Relaxed structures: La5CoSn

In La5CoSn, one Co atom in 4 was replaced by Ni, Rh or Au. All runs used one cell of 28 atoms, in which the atoms and the lattice relaxed.

La5CoSn (P4/mmm), relaxed in HSE06:
{"group": "P4/mmm", "cell": {"a": 5.011, "c": 8.326}, "sites": [["Co", "1b", 0, 0, 0.5], ["La", "1a", 0, 0, 0], ["La", "4i", 0, 0.5, 0.3048], ["Sn", "1c", 0.5, 0.5, 0]]}

La5CoSn (P4/mmm), relaxed in HISS:
{"group": "P4/mmm", "cell": {"a": 5.033, "c": 8.353}, "sites": [["Co", "1b", 0, 0, 0.5], ["La", "1a", 0, 0, 0], ["La", "4i", 0, 0.5, 0.3063], ["Sn", "1c", 0.5, 0.5, 0]]}

Ni substituting for Co in La5CoSn (P4/mmm), 1 in 4, relaxed in r2SCAN:
{"group": "I4/mmm", "cell": {"a": 10.014, "c": 16.561}, "sites": [["Co", "2b", 0, 0, 0.5], ["Co", "4c", 0, 0.5, 0], ["La", "4d", 0, 0.5, 0.25], ["La", "4e", 0, 0, 0.2491], ["La", "16n", 0, 0.2489, 0.4024], ["La", "16n", 0, 0.2542, 0.0976], ["Ni", "2a", 0, 0, 0], ["Sn", "8f", 0.25, 0.25, 0.25]]}

Ni substituting for Co in La5CoSn (P4/mmm), 1 in 4, relaxed in PBEsol:
{"group": "I4/mmm", "cell": {"a": 9.823, "c": 16.268}, "sites": [["Co", "2b", 0, 0, 0.5], ["Co", "4c", 0, 0.5, 0], ["La", "4d", 0, 0.5, 0.25], ["La", "4e", 0, 0, 0.2486], ["La", "16n", 0, 0.2492, 0.4011], ["La", "16n", 0, 0.254, 0.099], ["Ni", "2a", 0, 0, 0], ["Sn", "8f", 0.25, 0.25, 0.25]]}

Ni substituting for Co in La5CoSn (P4/mmm), 1 in 4, relaxed in HSE06:
{"group": "I4/mmm", "cell": {"a": 10.039, "c": 16.656}, "sites": [["Co", "2b", 0, 0, 0.5], ["Co", "4c", 0, 0.5, 0], ["La", "4d", 0, 0.5, 0.25], ["La", "4e", 0, 0, 0.2503], ["La", "16n", 0, 0.2494, 0.4022], ["La", "16n", 0, 0.253, 0.0983], ["Ni", "2a", 0, 0, 0], ["Sn", "8f", 0.25, 0.25, 0.25]]}

Rh substituting for Co in La5CoSn (P4/mmm), 1 in 4, relaxed in r2SCAN:
{"group": "I4/mmm", "cell": {"a": 10.018, "c": 16.633}, "sites": [["Co", "2b", 0, 0, 0.5], ["Co", "4c", 0, 0.5, 0], ["La", "4d", 0, 0.5, 0.25], ["La", "4e", 0, 0, 0.2479], ["La", "16n", 0, 0.2487, 0.4026], ["La", "16n", 0, 0.255, 0.0989], ["Rh", "2a", 0, 0, 0], ["Sn", "8f", 0.25, 0.25, 0.25]]}

Rh substituting for Co in La5CoSn (P4/mmm), 1 in 4, relaxed in PBEsol:
{"group": "I4/mmm", "cell": {"a": 9.832, "c": 16.337}, "sites": [["Co", "2b", 0, 0, 0.5], ["Co", "4c", 0, 0.5, 0], ["La", "4d", 0, 0.5, 0.25], ["La", "4e", 0, 0, 0.2476], ["La", "16n", 0, 0.2488, 0.4013], ["La", "16n", 0, 0.2551, 0.1001], ["Rh", "2a", 0, 0, 0], ["Sn", "8f", 0.25, 0.25, 0.25]]}

Rh substituting for Co in La5CoSn (P4/mmm), 1 in 4, relaxed in HSE06:
{"group": "I4/mmm", "cell": {"a": 10.044, "c": 16.708}, "sites": [["Co", "2b", 0, 0, 0.5], ["Co", "4c", 0, 0.5, 0], ["La", "4d", 0, 0.5, 0.25], ["La", "4e", 0, 0, 0.2492], ["La", "16n", 0, 0.2495, 0.4024], ["La", "16n", 0, 0.2532, 0.0993], ["Rh", "2a", 0, 0, 0], ["Sn", "8f", 0.25, 0.25, 0.25]]}

Au substituting for Co in La5CoSn (P4/mmm), 1 in 4, relaxed in r2SCAN:
{"group": "I4/mmm", "cell": {"a": 10.091, "c": 16.595}, "sites": [["Au", "2a", 0, 0, 0], ["Co", "2b", 0, 0, 0.5], ["Co", "4c", 0, 0.5, 0], ["La", "4d", 0, 0.5, 0.25], ["La", "4e", 0, 0, 0.2435], ["La", "16n", 0, 0.2458, 0.4018], ["La", "16n", 0, 0.2662, 0.0998], ["Sn", "8f", 0.25, 0.25, 0.25]]}

Au substituting for Co in La5CoSn (P4/mmm), 1 in 4, relaxed in PBEsol:
{"group": "I4/mmm", "cell": {"a": 9.897, "c": 16.322}, "sites": [["Au", "2a", 0, 0, 0], ["Co", "2b", 0, 0, 0.5], ["Co", "4c", 0, 0.5, 0], ["La", "4d", 0, 0.5, 0.25], ["La", "4e", 0, 0, 0.243], ["La", "16n", 0, 0.2462, 0.4007], ["La", "16n", 0, 0.2655, 0.1014], ["Sn", "8f", 0.25, 0.25, 0.25]]}

Au substituting for Co in La5CoSn (P4/mmm), 1 in 4, relaxed in HSE06:
{"group": "I4/mmm", "cell": {"a": 10.12, "c": 16.669}, "sites": [["Au", "2a", 0, 0, 0], ["Co", "2b", 0, 0, 0.5], ["Co", "4c", 0, 0.5, 0], ["La", "4d", 0, 0.5, 0.25], ["La", "4e", 0, 0, 0.2457], ["La", "16n", 0, 0.2464, 0.4018], ["La", "16n", 0, 0.264, 0.1004], ["Sn", "8f", 0.25, 0.25, 0.25]]}

Au substituting for Co in La5CoSn (P4/mmm), 1 in 4, relaxed in HISS:
{"group": "I4/mmm", "cell": {"a": 10.161, "c": 16.72}, "sites": [["Au", "2a", 0, 0, 0], ["Co", "2b", 0, 0, 0.5], ["Co", "4c", 0, 0.5, 0], ["La", "4d", 0, 0.5, 0.25], ["La", "4e", 0, 0, 0.2464], ["La", "16n", 0, 0.2468, 0.4026], ["La", "16n", 0, 0.2631, 0.1002], ["Sn", "8f", 0.25, 0.25, 0.25]]}
